Relaxed structures: AgCuHgGeS4

In AgCuHgGeS4, one Cu atom in 4 was replaced by Ni, Zn or Pt. All runs used one cell of 32 atoms, in which the atoms and the lattice relaxed.

AgCuHgGeS4 (I-4), relaxed in SG4 (VASP):
{"group": "I-4", "cell": {"a": 5.582, "c": 10.688}, "sites": [["Ag", "2a", 0, 0, 0], ["Cu", "2b", 0, 0, 0.5], ["Ge", "2c", 0, 0.5, 0.25], ["Hg", "2d", 0, 0.5, 0.75], ["S", "8g", 0.2082, 0.2576, 0.3782]]}

AgCuHgGeS4 (I-4), relaxed in HISS (our DFT code):
{"group": "I-4", "cell": {"a": 5.57, "c": 11.017}, "sites": [["Ag", "2a", 0, 0, 0], ["Cu", "2b", 0, 0, 0.5], ["Ge", "2c", 0, 0.5, 0.25], ["Hg", "2d", 0, 0.5, 0.75], ["S", "8g", 0.2071, 0.2599, 0.372]]}

Ni substituting for Cu in AgCuHgGeS4 (I-4), 1 in 4, spin-polarized, relaxed in r2SCAN (our DFT code):
{"group": "I-4", "cell": {"a": 7.961, "c": 21.603}, "sites": [["Ag", "4e", 0, 0, 0.2507], ["Ag", "4f", 0, 0.5, 0.5024], ["Cu", "2b", 0, 0, 0.5], ["Cu", "2c", 0, 0.5, 0.25], ["Cu", "2d", 0, 0.5, 0.75], ["Ge", "8g", 0.2476, 0.7514, 0.1248], ["Hg", "8g", 0.2473, 0.7518, 0.3749], ["Ni", "2a", 0, 0, 0], ["S", "8g", 0.0238, 0.226, 0.9391], ["S", "8g", 0.0248, 0.7319, 0.1883], ["S", "8g", 0.0277, 0.7306, 0.6878], ["S", "8g", 0.0281, 0.2328, 0.4387]]}

Ni substituting for Cu in AgCuHgGeS4 (I-4), 1 in 4, spin-polarized, relaxed in PBEsol (our DFT code):
{"group": "I-4", "cell": {"a": 7.881, "c": 21.435}, "sites": [["Ag", "4e", 0, 0, 0.2501], ["Ag", "4f", 0, 0.5, 0.5026], ["Cu", "2b", 0, 0, 0.5], ["Cu", "2c", 0, 0.5, 0.25], ["Cu", "2d", 0, 0.5, 0.75], ["Ge", "8g", 0.248, 0.2483, 0.8754], ["Hg", "8g", 0.2481, 0.2487, 0.6247], ["Ni", "2a", 0, 0, 0], ["S", "8g", 0.0209, 0.226, 0.941], ["S", "8g", 0.0222, 0.7329, 0.1892], ["S", "8g", 0.0244, 0.7324, 0.6891], ["S", "8g", 0.0251, 0.2341, 0.4398]]}

Zn substituting for Cu in AgCuHgGeS4 (I-4), 1 in 4, relaxed in r2SCAN (our DFT code):
{"group": "I-4", "cell": {"a": 8.122, "c": 21.111}, "sites": [["Ag", "4e", 0, 0, 0.2514], ["Ag", "4f", 0, 0.5, 0.002], ["Cu", "2b", 0, 0, 0.5], ["Cu", "2c", 0, 0.5, 0.25], ["Cu", "2d", 0, 0.5, 0.75], ["Ge", "8g", 0.2476, 0.7488, 0.1251], ["Hg", "8g", 0.2373, 0.7522, 0.3705], ["S", "8g", 0.0231, 0.236, 0.9368], ["S", "8g", 0.0277, 0.7325, 0.1894], ["S", "8g", 0.0305, 0.2311, 0.4394], ["S", "8g", 0.0312, 0.7299, 0.6886], ["Zn", "2a", 0, 0, 0]]}

Zn substituting for Cu in AgCuHgGeS4 (I-4), 1 in 4, relaxed in PBEsol (our DFT code):
{"group": "I-4", "cell": {"a": 8.001, "c": 21.195}, "sites": [["Ag", "4e", 0, 0, 0.2516], ["Ag", "4f", 0, 0.5, 0.0023], ["Cu", "2b", 0, 0, 0.5], ["Cu", "2c", 0, 0.5, 0.25], ["Cu", "2d", 0, 0.5, 0.75], ["Ge", "8g", 0.2478, 0.252, 0.3744], ["Hg", "8g", 0.2398, 0.7509, 0.3717], ["S", "8g", 0.0199, 0.2387, 0.9374], ["S", "8g", 0.0236, 0.7339, 0.1905], ["S", "8g", 0.0256, 0.232, 0.44], ["S", "8g", 0.026, 0.7313, 0.6895], ["Zn", "2a", 0, 0, 0]]}

Zn substituting for Cu in AgCuHgGeS4 (I-4), 1 in 4, relaxed in SG4 (VASP):
{"group": "I-4", "cell": {"a": 8.024, "c": 21.005}, "sites": [["Ag", "4e", 0, 0, 0.2518], ["Ag", "4f", 0, 0.5, 0.0022], ["Cu", "2b", 0, 0, 0.5], ["Cu", "2c", 0, 0.5, 0.25], ["Cu", "2d", 0, 0.5, 0.75], ["Ge", "8g", 0.2476, 0.7483, 0.1254], ["Hg", "8g", 0.2382, 0.7512, 0.3712], ["S", "8g", 0.0207, 0.2385, 0.9372], ["S", "8g", 0.0254, 0.7343, 0.1905], ["S", "8g", 0.0278, 0.2324, 0.4401], ["S", "8g", 0.0283, 0.7314, 0.6895], ["Zn", "2a", 0, 0, 0]]}

Pt substituting for Cu in AgCuHgGeS4 (I-4), 1 in 4, spin-polarized, relaxed in r2SCAN (our DFT code):
{"group": "I-4", "cell": {"a": 7.961, "c": 21.875}, "sites": [["Ag", "4e", 0, 0, 0.2471], ["Ag", "4f", 0, 0.5, 0.5026], ["Cu", "2b", 0, 0, 0.5], ["Cu", "2c", 0, 0.5, 0.25], ["Cu", "2d", 0, 0.5, 0.75], ["Ge", "8g", 0.2485, 0.7486, 0.6261], ["Hg", "8g", 0.2399, 0.7535, 0.3729], ["Pt", "2a", 0, 0, 0], ["S", "8g", 0.0198, 0.2347, 0.9354], ["S", "8g", 0.0259, 0.7298, 0.1877], ["S", "8g", 0.0267, 0.734, 0.69], ["S", "8g", 0.0305, 0.2325, 0.4386]]}

Pt substituting for Cu in AgCuHgGeS4 (I-4), 1 in 4, spin-polarized, relaxed in PBEsol (our DFT code):
{"group": "I-4", "cell": {"a": 7.888, "c": 21.72}, "sites": [["Ag", "4e", 0, 0, 0.2469], ["Ag", "4f", 0, 0.5, 0.502], ["Cu", "2b", 0, 0, 0.5], ["Cu", "2c", 0, 0.5, 0.25], ["Cu", "2d", 0, 0.5, 0.75], ["Ge", "8g", 0.248, 0.7486, 0.6262], ["Hg", "8g", 0.24, 0.7538, 0.373], ["Pt", "2a", 0, 0, 0], ["S", "8g", 0.0169, 0.2364, 0.9365], ["S", "8g", 0.0232, 0.7308, 0.1886], ["S", "8g", 0.0238, 0.7356, 0.6913], ["S", "8g", 0.0277, 0.2336, 0.4397]]}

Pt substituting for Cu in AgCuHgGeS4 (I-4), 1 in 4, spin-polarized, relaxed in HSE06 (our DFT code) (doubtful):
{"group": "I-4", "cell": {"a": 7.922, "c": 22.274}, "sites": [["Ag", "4e", 0, 0, 0.2484], ["Ag", "4f", 0, 0.5, 0.5017], ["Cu", "2b", 0, 0, 0.5], ["Cu", "2c", 0, 0.5, 0.25], ["Cu", "2d", 0, 0.5, 0.75], ["Ge", "8g", 0.2488, 0.2504, 0.8742], ["Hg", "8g", 0.2417, 0.7524, 0.3732], ["Pt", "2a", 0, 0, 0], ["S", "8g", 0.0207, 0.2348, 0.9344], ["S", "8g", 0.0258, 0.7324, 0.1866], ["S", "8g", 0.0269, 0.735, 0.6878], ["S", "8g", 0.0294, 0.2343, 0.4369]]}
